Relaxed structures: MgZnO2

In MgZnO2, one Mg atom in 6 (site 2 of 2) was replaced by Ga or Sb. All runs used one cell of 24 atoms, in which the atoms and the lattice relaxed.

MgZnO2 (C2/m), relaxed in r2SCAN:
{"group": "C2/m", "cell": {"a": 15.57, "b": 2.998, "c": 5.185, "beta": 109.41}, "sites": [["Mg", "2c", 0, 0, 0.5], ["Mg", "4i", 0.1653, 0, 0.9994], ["O", "4i", 0.083, 0.5, 0.7496], ["O", "4i", 0.0838, 0, 0.2516], ["O", "4i", 0.2485, 0.5, 0.2412], ["Zn", "2b", 0, 0.5, 0], ["Zn", "4i", 0.1681, 0.5, 0.5025]]}

Ga substituting for Mg (site 2 of 2) in MgZnO2 (C2/m), 1 in 6, relaxed in r2SCAN:
24
Lattice="-1.7447 -3.0198 4.9348 1.7431 -3.0222 -4.9369 7.8466 -1.5085 -0.0007" pbc="T T T"
O 2.574 -3.021 -3.649
Zn 3.532 -4.545 -2.464
Ga 0.871 -3.022 -2.469
Zn 6.057 -3.006 -2.474
O 1.721 -4.504 -1.266
O 7.015 -4.531 -1.29
O 1.724 -1.535 -1.264
O 4.371 -6.037 -1.167
O 4.374 -3.023 -1.172
Mg 2.613 -6.043 0.004
Zn -0.001 -4.532 -0.002
Mg 5.232 -4.528 -0.008
Mg 2.598 -3.018 0.002
Zn 0 -1.511 -0.001
Mg 5.248 -1.511 -0.004
O 3.473 -4.534 1.164
O 0.877 -3.02 1.246
O 3.472 -1.507 1.17
O 6.123 -6.067 1.263
O 6.121 -2.995 1.262
Zn 1.781 -4.516 2.475
Mg -0.873 -3.02 2.467
Zn 4.32 -3.033 2.459
O 5.224 -4.529 3.687

Ga substituting for Mg (site 2 of 2) in MgZnO2 (C2/m), 1 in 6, relaxed in PBEsol:
24
Lattice="-1.7448 -3.0217 4.9339 1.7433 -3.024 -4.9358 7.8512 -1.5095 0.0007" pbc="T T T"
O 2.569 -3.022 -3.643
Zn 3.536 -4.549 -2.461
Ga 0.871 -3.023 -2.468
Zn 6.057 -3.007 -2.475
O 1.72 -4.505 -1.266
O 7.024 -4.534 -1.293
O 1.723 -1.537 -1.263
O 4.373 -6.041 -1.168
O 4.375 -3.025 -1.174
Mg 2.61 -6.047 0.008
Zn -0.001 -4.534 -0.001
Mg 5.239 -4.531 -0.01
Mg 2.595 -3.02 0.004
Zn 0 -1.511 0
Mg 5.256 -1.512 -0.004
O 3.476 -4.537 1.166
O 0.876 -3.022 1.247
O 3.475 -1.508 1.174
O 6.129 -6.073 1.264
O 6.127 -2.995 1.263
Zn 1.785 -4.517 2.477
Mg -0.873 -3.022 2.466
Zn 4.32 -3.037 2.456
O 5.229 -4.532 3.686

Sb substituting for Mg (site 2 of 2) in MgZnO2 (C2/m), 1 in 6, relaxed in r2SCAN:
24
Lattice="-1.7644 -3.0606 4.9774 1.7931 -3.0927 -4.987 8.0439 -1.5756 0.0089" pbc="T T T"
O 2.871 -3.164 -3.745
Zn 3.681 -4.673 -2.493
Sb 0.904 -3.085 -2.496
Zn 6.17 -3.072 -2.489
O 4.508 -6.189 -1.212
O 1.932 -4.731 -1.229
O 6.981 -4.581 -1.238
O 4.458 -3.071 -1.195
O 1.856 -1.472 -1.2
Mg 2.759 -6.184 0.007
Zn 0.022 -4.615 -0.007
Mg 5.328 -4.622 -0.013
Mg 2.708 -3.096 0.034
Mg 5.35 -1.556 -0.03
Zn 0.007 -1.538 -0.002
O 6.155 -6.074 1.223
O 3.579 -4.616 1.206
O 6.203 -3.18 1.204
O 0.882 -3.112 1.201
O 3.601 -1.582 1.199
Zn 1.874 -4.604 2.48
Mg -0.875 -3.069 2.486
Zn 4.42 -3.108 2.501
O 5.412 -4.601 3.78

Sb substituting for Mg (site 2 of 2) in MgZnO2 (C2/m), 1 in 6, relaxed in PBEsol:
24
Lattice="-1.769 -3.0731 4.9983 1.7777 -3.088 -5.0043 8.0041 -1.5518 0.0061" pbc="T T T"
O 2.814 -3.121 -3.769
Zn 3.649 -4.66 -2.5
Sb 0.891 -3.084 -2.504
Zn 6.137 -3.061 -2.501
O 4.464 -6.178 -1.211
O 1.861 -4.712 -1.209
O 6.972 -4.599 -1.233
O 4.424 -3.072 -1.206
O 1.833 -1.464 -1.193
Mg 2.718 -6.174 0.016
Zn 0.007 -4.621 -0.005
Mg 5.299 -4.62 -0.019
Mg 2.677 -3.082 0.045
Mg 5.332 -1.551 -0.042
Zn 0.002 -1.54 -0.002
O 6.156 -6.082 1.206
O 3.553 -4.615 1.208
O 6.175 -3.169 1.196
O 0.877 -3.093 1.231
O 3.584 -1.56 1.209
Zn 1.849 -4.594 2.498
Mg -0.882 -3.077 2.498
Zn 4.391 -3.111 2.503
O 5.362 -4.613 3.771
